Relaxed structures: LiO

In LiO, one Li atom in 16 (site 2 of 2) was replaced by Rh or Ta. All runs used one cell of 32 atoms, in which the atoms and the lattice relaxed.

Rh substituting for Li (site 2 of 2) in LiO (P63/mmc), 1 in 16, spin-polarized, relaxed in PBEsol (VASP):
{"group": "P3m1", "cell": {"a": 6.003, "c": 8.682}, "sites": [["Li", "1b", "1/3", "2/3", 0.5241], ["Li", "1b", "1/3", "2/3", 0.9727], ["Li", "1c", "2/3", "1/3", 0.746], ["Li", "3d", 0.0336, 0.5168, 0.2464], ["Li", "3d", 0.1665, 0.3331, 0.7441], ["Li", "3d", 0.3012, 0.1506, 0.9648], ["Li", "3d", 0.3216, 0.1608, 0.5172], ["O", "1a", 0, 0, 0.6541], ["O", "1a", 0, 0, 0.8273], ["O", "1c", "2/3", "1/3", 0.2386], ["O", "1c", "2/3", "1/3", 0.4035], ["O", "3d", 0.0007, 0.5003, 0.8375], ["O", "3d", 0.1478, 0.2957, 0.3811], ["O", "3d", 0.1494, 0.2989, 0.1013], ["O", "3d", 0.5001, 0.0002, 0.6619], ["Rh", "1a", 0, 0, 0.2432]]}

Ta substituting for Li (site 2 of 2) in LiO (P63/mmc), 1 in 16, spin-polarized, relaxed in PBEsol (VASP):
{"group": "P3m1", "cell": {"a": 6.023, "c": 8.752}, "sites": [["Li", "1b", "1/3", "2/3", 0.501], ["Li", "1b", "1/3", "2/3", 0.993], ["Li", "1c", "2/3", "1/3", 0.748], ["Li", "3d", 0.0432, 0.5216, 0.2497], ["Li", "3d", 0.1691, 0.3382, 0.7453], ["Li", "3d", 0.3014, 0.1507, 0.9709], ["Li", "3d", 0.3194, 0.1597, 0.5161], ["O", "1a", 0, 0, 0.6602], ["O", "1a", 0, 0, 0.8294], ["O", "1c", "2/3", "1/3", 0.2385], ["O", "1c", "2/3", "1/3", 0.3975], ["O", "3d", 0.1528, 0.3055, 0.1041], ["O", "3d", 0.1533, 0.3065, 0.3881], ["O", "3d", 0.5012, 0.0024, 0.836], ["O", "3d", 0.5016, 0.0031, 0.6645], ["Ta", "1a", 0, 0, 0.2484]]}
